Crystal record: Ba8Pd4Te3S (C2/m)

Ba8Pd4Te3S was modelled from Ba2PdSe (R-3m) by replacing Se by S, then rearranging the S and Pd atoms into a pattern of space group Imma, then replacing 75% of the S by Te in an ordered pattern.

HSE06: hybrid DFT (VASP), gave the structure
r2SCAN: meta-GGA DFT (VASP), relaxed for itself

Computing times, on virtual CPUs of a shared Intel Xeon server
Method | k-points | One run
HSE06 (VASP) | 2×2×2 | 34 min on 16 CPUs
r2SCAN (VASP) | 4×4×4 | 8.8 min on 16 CPUs
One run is the wall time to compute the 16-atom cell from scratch, at fixed geometry with those k-points, plus any analysis of its bands, orbitals and charges, which differs between methods. Semilocal runs correct the energies, forces and stresses of HSE06 (VASP) for a coarse k-mesh, and a single run's time leaves them out.

Spin-orbit coupling is left out of the properties listed below, though the crystal holds Te. The formation energy's elemental references include the S8 molecule. The HSE06 k-mesh is coarse, which can put its gap about 0.05 eV off.

{"space_group": "C2/m (No. 12)", "abc_angstrom": [13.516, 13.517, 9.552], "angles": [90, 134.91, 90], "sites": [["Te", "2a", 0, 0, 0], ["Te", "4e", 0.25, 0.25, 0], ["S", "2c", 0, 0, 0.5], ["Pd", "4f", 0.25, 0.25, 0.5], ["Pd", "2b", 0, 0.5, 0], ["Pd", "2d", 0, 0.5, 0.5], ["Ba", "4g", 0, 0.2555, 0], ["Ba", "4i", 0.7467, 0, 0.0055], ["Ba", "4h", 0, 0.2458, 0.5], ["Ba", "4i", 0.2493, 0, 0.5089]]}

Band gap (eV): HSE06 gives 0.85, r2SCAN gives 0.78
Formation energy (eV/atom): HSE06 gives −1.268, r2SCAN gives −1.251
Volume per atom (Å³): HSE06 gives 38.63, r2SCAN gives 38.37

In HSE06 the gap is indirect; the valence edge is mainly Pd s. The machine-learned potential PET-OMAD-S+D3(BJ) disagrees on the volume per atom, giving 34.87 Å³. PBEsol in the program Quantum ESPRESSO disagrees on the band gap, giving 0.48 eV.

At 0 K, the machine-learned potential PET-OMAD-S+D3(BJ) finds no imaginary vibration at the zone centre. Its HSE06 energy of mixing from Ba2PdS and Ba2PdTe in the Imma structure is +21 meV/atom.